Relaxed structures: AlBN2

One point defect at a time was put into strained AlBN2: B vacancy (site 2 of 2); N vacancy (site 3 of 4); Al vacancy (5-fold site). The perfect cell has 32 atoms. Its lattice was held, and the atoms relaxed.

AlBN2 (Cm), under -0.5% of biaxial strain in the (001) plane (on the ordered crystal's own axes), relaxed in PBE (VASP):
{"group": "Cm", "cell": {"a": 11.342, "b": 2.662, "c": 4.906, "beta": 108.78}, "sites": [["Al", "2a", 0.0511, 0, 0.018], ["Al", "2a", 0.2905, 0, 0.9707], ["B", "2a", 0.2455, 0.5, 0.431], ["B", "2a", 0.4896, 0, 0.4706], ["N", "2a", 0.0004, 0, 0.6158], ["N", "2a", 0.2045, 0.5, 0.1045], ["N", "2a", 0.2539, 0, 0.5715], ["N", "2a", 0.4644, 0, 0.1513]]}

A neutral B vacancy (site 2 of 2) in AlBN2 (Cm), under -0.5% of biaxial strain in the (001) plane (on the ordered crystal's own axes), 32-atom cell, spin-polarized, relaxed in PBE (VASP):
31
Lattice="-4.2871 0.361 4.6458 -4.6087 -5.1836 0.0012 2.7549 -4.8225 4.6447" pbc="T T T"
N -3.981 -5.097 1.793
N -1.173 -4.37 1.989
N -1.848 -1.805 1.989
B -3.584 -6.31 2.484
B -4.184 -3.828 2.48
B -1.363 -3.048 2.637
B -2.003 -0.476 2.637
N -2.775 -8.825 3.956
N -3.367 -6.26 3.967
N -3.977 -3.695 3.956
N -4.604 -1.074 4.042
N -6.471 -5.623 4.149
N -0.675 -5.626 4.165
N -1.255 -3.028 4.15
Al -1.851 -7.264 4.57
Al -8.329 -4.702 4.553
Al -2.465 -4.689 4.578
Al -3.124 -2.08 4.556
Al 0.816 -6.651 4.748
Al -5.025 -6.647 4.784
Al -5.639 -4.052 4.78
Al 0.195 -4.064 4.783
N -1.924 -7.556 6.38
N -2.662 -4.459 6.388
N -3.07 -2.024 6.438
N -4.279 -9.218 6.631
N -4.8 -6.595 6.628
B -2.694 -3.252 7.124
B -4.364 -7.866 7.268
B -4.966 -5.268 7.272
N -4.332 -7.86 8.784

A neutral N vacancy (site 3 of 4) in AlBN2 (Cm), under -0.5% of biaxial strain in the (001) plane (on the ordered crystal's own axes), 32-atom cell, spin-polarized, relaxed in PBE (VASP):
31
Lattice="-4.2871 0.361 4.6458 -4.6087 -5.1836 0.0012 2.7549 -4.8225 4.6447" pbc="T T T"
N -4.001 -5.026 1.792
N -1.106 -4.384 1.995
N -1.737 -1.8 1.95
B -3.584 -6.203 2.521
B -4.178 -3.794 2.529
B -1.953 -0.473 2.599
B -1.343 -3.064 2.652
N 1.812 -3.654 3.826
N -4.58 -1.075 3.805
N -3.378 -6.214 4.017
N -4.022 -3.69 4.032
N -6.505 -5.631 4.119
N -0.606 -5.66 4.159
N -1.275 -3.017 4.154
Al -8.368 -4.684 4.514
Al -3.106 -2.111 4.541
Al -1.89 -7.249 4.55
Al 0.844 -6.674 4.721
Al 0.154 -4.07 4.716
Al -5.039 -6.653 4.766
Al -5.684 -4.078 4.797
Al -2.694 -4.715 5.156
N -1.829 -7.432 6.42
N -3.09 -1.904 6.415
N -4.261 -9.212 6.585
N -4.807 -6.597 6.621
B -2.003 -6.153 7.005
B -2.723 -3.128 7.027
B -4.421 -7.891 7.256
B -5.015 -5.288 7.318
N -4.363 -7.878 8.772

A neutral Al vacancy (5-fold site) in AlBN2 (Cm), under -0.5% of biaxial strain in the (001) plane (on the ordered crystal's own axes), 32-atom cell, spin-polarized, relaxed in PBE (VASP):
31
Lattice="-4.2871 0.361 4.6458 -4.6087 -5.1836 0.0012 2.7549 -4.8225 4.6447" pbc="T T T"
N -1.177 -4.406 2.004
N -1.71 -1.786 1.951
N -4.015 -5.026 2.14
B -3.597 -6.399 2.559
B -4.261 -3.611 2.576
B -1.299 -3.053 2.632
B -1.871 -0.456 2.639
N 1.843 -4.169 3.827
N -3.308 -6.436 4.012
N -4.042 -3.468 4.039
N -6.38 -5.673 4.129
N -1.204 -3.055 4.121
N -0.724 -5.659 4.162
Al -2.512 -4.665 4.42
Al -1.784 -7.531 4.597
Al -3.197 -1.748 4.6
Al -5.008 -6.703 4.799
Al 0.769 -6.619 4.759
Al -5.772 -4.092 4.825
Al 0.139 -4.126 4.794
N -2.469 -4.662 6.236
N -1.866 -7.233 6.465
N -3.093 -2.099 6.452
N -4.159 -9.195 6.621
N -4.839 -6.625 6.639
B -2.122 -5.839 6.995
B -2.694 -3.459 6.998
B -4.387 -7.89 7.3
B -5.046 -5.317 7.303
N -2.052 -5.405 8.469
N -4.277 -7.801 8.781
